Relaxed structures: SrVO3

A uniaxial stress strained SrVO3 along [110]. Positive strain is tensile. The atoms and the rest of the lattice relaxed, so that the only stress is the imposed one.

SrVO3 (Pm-3m), spin-polarized, unstable to distortion according to a learned potential, relaxed in PBEsol (VASP):
{"group": "Pm-3m", "cell": {"a": 3.816}, "sites": [["O", "3c", 0, 0.5, 0.5], ["Sr", "1a", 0, 0, 0], ["V", "1b", 0.5, 0.5, 0.5]]}

SrVO3 (Pm-3m), +0.5% uniaxial strain along [110], spin-polarized, relaxed in PBEsol (VASP):
{"group": "Cmmm", "cell": {"a": 5.39, "b": 5.424, "c": 3.811}, "sites": [["O", "2b", 0, 0.5, 0], ["O", "4f", 0.25, 0.25, 0.5], ["Sr", "2a", 0, 0, 0], ["V", "2c", 0, 0.5, 0.5]]}

SrVO3 (Pm-3m), +1% uniaxial strain along [110], spin-polarized, relaxed in PBEsol (VASP):
{"group": "Cmmm", "cell": {"a": 5.384, "b": 5.451, "c": 3.805}, "sites": [["O", "2b", 0, 0.5, 0], ["O", "4f", 0.25, 0.25, 0.5], ["Sr", "2a", 0, 0, 0], ["V", "2c", 0, 0.5, 0.5]]}

SrVO3 (Pm-3m), +1.5% uniaxial strain along [110], spin-polarized, relaxed in PBEsol (VASP):
{"group": "Cmmm", "cell": {"a": 5.378, "b": 5.478, "c": 3.8}, "sites": [["O", "2b", 0, 0.5, 0], ["O", "4f", 0.25, 0.25, 0.5], ["Sr", "2a", 0, 0, 0], ["V", "2c", 0, 0.5, 0.5]]}

SrVO3 (Pm-3m), +1.5% uniaxial strain along [110], other dimensions held, spin-polarized, relaxed in PBEsol (VASP):
{"group": "Cmmm", "cell": {"a": 5.397, "b": 5.478, "c": 3.816}, "sites": [["O", "2b", 0, 0.5, 0], ["O", "4f", 0.25, 0.25, 0.5], ["Sr", "2a", 0, 0, 0], ["V", "2c", 0, 0.5, 0.5]]}
